Trigonal MgLaNi2P2 from first principles

The starting structure is a calculated one from the Alexandria database (agm004744760).

How was it computed?
r2SCAN: meta-GGA DFT (our DFT code), gave the structure
HSE06: hybrid DFT (our DFT code), at the r2SCAN geometry
PBEsol: plane-wave DFT (our DFT code), relaxed for itself
PET-OMat-S: machine-learned potential, relaxed for itself

Computing times, on virtual CPUs of a shared AMD EPYC server
Method | k-points | One run
r2SCAN (our DFT code) | 11×11×5 | 42 s on 1 CPU
r2SCAN (VASP) | 11×11×5 | not given
PBEsol (our DFT code) | 11×11×5 | 26 s on 1 CPU
r2SCAN+rVV10 (our DFT code) | 11×11×5 | 27 s on 1 CPU
HSE06 (our DFT code) | 10×10×5 | 40 s on 6 CPUs
PET-OMat-S | n/a | under 1 s on 1 CPU
PBEsol+DMFT (w2dynamics) | 10×10×6 | not given
One run is the wall time to compute the 6-atom cell from scratch, at fixed geometry with those k-points, plus any analysis of its bands, orbitals and charges, which differs between methods. DMFT's k-points and times are for primitive cells, which can have fewer atoms, and one run covers its bands and all the iterations of its loop.

The properties listed below are for a state with no moment on Ni. The formation energy's elemental references include orthorhombic P. HSE06 tends to make a metal's bands too wide and its moments too large, so a GGA is often nearer to measurement. The density of states is a broadened average over interpolated bands, and can be 20% or more from the value at the Fermi level itself.

Where are the atoms?
The crystal is trigonal, P-3m1 (No. 164), with a = 3.974 Å, c = 7.024 Å. Its sites are Mg 1b (0, 0, 1/2); P 2d (2/3, 1/3, 0.286); Ni 2d (1/3, 2/3, 0.326); La 1a (0, 0, 0).

What does the calculation predict?
Formation energy (eV/atom): r2SCAN gives −0.960, PBEsol gives −0.941, PET-OMat-S gives −0.900
Volume per atom (Å³): r2SCAN gives 16.01, PBEsol gives 15.58, PET-OMat-S gives 16.06
Bulk modulus (GPa): PBEsol gives 124, PET-OMat-S gives 109
Density of states at E_F (states/eV per atom): r2SCAN gives 0.47, HSE06 gives 0.37, PBEsol gives 0.48
Shear modulus (GPa): PBEsol gives 62, PET-OMat-S gives 57
Debye temperature from elasticity (K): PBEsol gives 426, PET-OMat-S gives 409
Highest phonon at Γ (cm⁻¹): PBEsol gives 326, PET-OMat-S gives 312

It has no band gap in r2SCAN. It has none in HSE06 either. Dynamical mean-field theory (PBEsol+DMFT in w2dynamics; U = 8.5 eV and J = 0.93 eV on Ni d; a static U of 2 eV on P p; no 4f states) describes the paramagnet at 600 K. Such results depend on U and J, and some true Mott insulators stay metals. The paramagnet is a Fermi liquid. It has a mass enhancement of 1.2 and no large unscreened d moment.

What is known of its stability?
At 0 K, PBEsol finds no imaginary vibration at the zone centre.